Relaxed structures: WSi2

One point defect at a time was put into strained WSi2: W vacancy; H interstitial; O interstitial. The perfect cell has 27 atoms. Its lattice was held, and the atoms relaxed.

WSi2 (I4/mmm), under -2.4% of biaxial strain in the (001) plane, relaxed in PBE (VASP):
{"group": "I4/mmm", "cell": {"a": 3.152, "c": 7.944}, "sites": [["Si", "4e", 0, 0, 0.3339], ["W", "2a", 0, 0, 0]]}

A neutral W vacancy in WSi2 (I4/mmm), under -2.4% of biaxial strain in the (001) plane, 27-atom cell, relaxed in PBE (VASP):
{"group": "I4/mmm", "cell": {"a": 9.455, "c": 7.944}, "sites": [["Si", "4e", 0, 0, 0.338], ["Si", "16m", 0.1626, 0.1626, 0.1619], ["Si", "16n", 0, 0.3323, 0.3324], ["W", "8h", 0.1665, 0.1665, 0.5], ["W", "8i", 0, 0.3336, 0]]}

A neutral H interstitial in WSi2 (I4/mmm), under -2.4% of biaxial strain in the (001) plane, 27-atom cell, relaxed in PBE (VASP):
{"group": "Imm2", "cell": {"a": 9.455, "b": 9.455, "c": 7.944}, "sites": [["H", "2a", 0, 0, 0.2861], ["Si", "2b", 0, 0.5, 0.0012], ["Si", "2b", 0, 0.5, 0.3349], ["Si", "4c", 0.1661, 0, 0.8335], ["Si", "4c", 0.1681, 0, 0.5029], ["Si", "4d", 0, 0.1678, 0.9996], ["Si", "4d", 0, 0.1817, 0.3402], ["Si", "8e", 0.1664, 0.3333, 0.8346], ["Si", "8e", 0.1689, 0.3346, 0.5029], ["W", "2b", 0, 0.5, 0.6682], ["W", "4c", 0.1673, 0, 0.1675], ["W", "4d", 0, 0.1672, 0.6668], ["W", "8e", 0.1666, 0.3333, 0.1679]]}

A neutral O interstitial in WSi2 (I4/mmm), under -2.4% of biaxial strain in the (001) plane, 27-atom cell, relaxed in PBE (VASP):
28
Lattice="4.7275 -4.7275 3.9718 4.7275 4.7275 -3.9718 4.7275 4.7275 3.9718" pbc="T T T"
Si 6.247 3.341 -2.555
Si 7.829 4.68 -1.334
W 3.13 0.007 0
W 9.364 0.007 0
W 6.247 3.064 0
W 9.39 3.109 0
W 9.192 6.167 0
Si 10.975 1.559 1.325
Si 7.829 4.68 1.334
Si 10.975 4.672 1.322
Si 4.679 1.529 1.353
Si 7.815 1.529 1.353
Si 9.393 -0.048 2.638
Si 9.405 3.126 2.636
Si 12.545 3.126 2.636
Si 6.247 3.34 2.556
Si 9.407 6.256 2.619
Si 12.543 6.256 2.619
Si 6.247 -0.056 2.65
W 7.832 -1.619 3.972
W 8.03 1.439 3.972
W 10.975 1.552 3.972
O 6.247 2.332 3.973
W 10.975 4.678 3.972
Si 9.393 -0.048 5.305
Si 9.405 3.126 5.307
Si 12.545 3.126 5.307
Si 10.975 1.559 6.618
